Relaxed structures: YSc2Te4

Films of YSc2Te4 with (001) faces were cut to different thicknesses. Each has the bulk's composition, and bare surfaces. Indices refer to the conventional cell of the ordered crystal (C2/m). The in-plane lattice was held at the bulk's, and all atoms relaxed.

YSc2Te4 (C2/m), relaxed in PBEsol:
{"group": "C2/m", "cell": {"a": 15.671, "b": 4.12, "c": 7.147, "beta": 116.66}, "sites": [["Sc", "4i", 0.2481, 0.5, 0.7286], ["Te", "4i", 0.1244, 0, 0.4659], ["Te", "4i", 0.1348, 0.5, 0.965], ["Y", "2a", 0, 0, 0]]}

The (001) surface of YSc2Te4 (C2/m), 6.4 Å film, relaxed in r2SCAN:
7
Lattice="4.2049 0 0 -2.1024 7.9209 0 0 0 18.9518" pbc="T T F"
Te 2.102 3.754 6.608
Sc 2.102 1.694 8.241
Te 0 6.851 8.83
Y 2.102 4.678 9.476
Te 0 2.505 10.122
Sc 2.102 7.662 10.711
Te 2.102 5.602 12.343

The (001) surface of YSc2Te4 (C2/m), 6.4 Å film, relaxed in PBEsol:
7
Lattice="4.1195 0 0 -2.0598 7.8355 0 0 0 18.9518" pbc="T T F"
Te 2.06 3.721 6.638
Sc 2.06 1.671 8.297
Te 0 6.757 8.775
Y 2.06 4.628 9.476
Te 0 2.498 10.177
Sc 2.06 7.584 10.655
Te 2.06 5.534 12.314

The (001) surface of YSc2Te4 (C2/m), 12.8 Å film, relaxed in r2SCAN:
14
Lattice="4.2049 0 0 -2.1024 7.9209 0 0 0 25.3405" pbc="T T F"
Te 2.102 3.838 6.456
Sc 2.102 1.765 8.114
Te 0 7.03 9.191
Y 2.102 4.809 9.257
Te 0 2.595 9.899
Sc 2.102 7.879 11.243
Te 2.102 5.207 12.347
Te 2.102 0.907 12.993
Sc 0 6.155 14.098
Te 0 3.518 15.441
Y 2.102 1.304 16.083
Te 2.102 7.004 16.15
Sc 2.102 4.348 17.226
Te 2.102 2.275 18.884

The (001) surface of YSc2Te4 (C2/m), 12.8 Å film, relaxed in PBEsol:
14
Lattice="4.1195 0 0 -2.0598 7.8355 0 0 0 25.3405" pbc="T T F"
Te 2.06 3.78 6.537
Sc 2.06 1.733 8.211
Te 0 6.944 9.242
Y 2.06 4.747 9.309
Te 0 2.572 10.01
Sc 2.06 7.768 11.267
Te 2.06 5.111 12.352
Te 2.06 0.936 12.988
Sc 0 6.115 14.074
Te 0 3.475 15.33
Y 2.06 1.3 16.032
Te 2.06 6.939 16.099
Sc 2.06 4.314 17.129
Te 2.06 2.267 18.804

The (001) surface of YSc2Te4 (C2/m), 19.2 Å film, relaxed in r2SCAN:
21
Lattice="4.2049 0 0 -2.1024 7.9209 0 0 0 31.7292" pbc="T T F"
Te 2.102 3.872 6.401
Sc 2.102 1.785 8.04
Te 0 7.042 9.117
Y 2.102 4.822 9.212
Te 0 2.607 9.823
Sc 2.102 7.891 11.154
Te 2.102 5.236 12.318
Te 2.102 0.965 12.874
Sc 0 6.217 14.067
Te 0 3.687 15.676
Y 2.102 1.435 15.865
Te 2.102 7.104 16.053
Sc 2.102 4.574 17.662
Te 2.102 1.905 18.856
Te 0 5.556 19.411
Sc 0 2.901 20.575
Te 0 0.263 21.906
Y 0 5.97 22.518
Te 2.102 3.749 22.612
Sc 2.102 1.086 23.689
Te 0 6.92 25.328

The (001) surface of YSc2Te4 (C2/m), 19.2 Å film, relaxed in PBEsol:
21
Lattice="4.1195 0 0 -2.0598 7.8355 0 0 0 31.7292" pbc="T T F"
Te 2.06 3.825 6.542
Sc 2.06 1.758 8.191
Te 0 6.957 9.214
Y 2.06 4.762 9.326
Te 0 2.585 9.989
Sc 2.06 7.777 11.227
Te 2.06 5.143 12.386
Te 2.06 0.988 12.913
Sc 0 6.178 14.104
Te 0 3.651 15.639
Y 2.06 1.42 15.865
Te 2.06 7.024 16.09
Sc 2.06 4.496 17.625
Te 2.06 1.852 18.816
Te 0 5.532 19.344
Sc 0 2.898 20.502
Te 0 0.255 21.74
Y 0 5.913 22.403
Te 2.06 3.717 22.516
Sc 2.06 1.081 23.538
Te 0 6.85 25.187
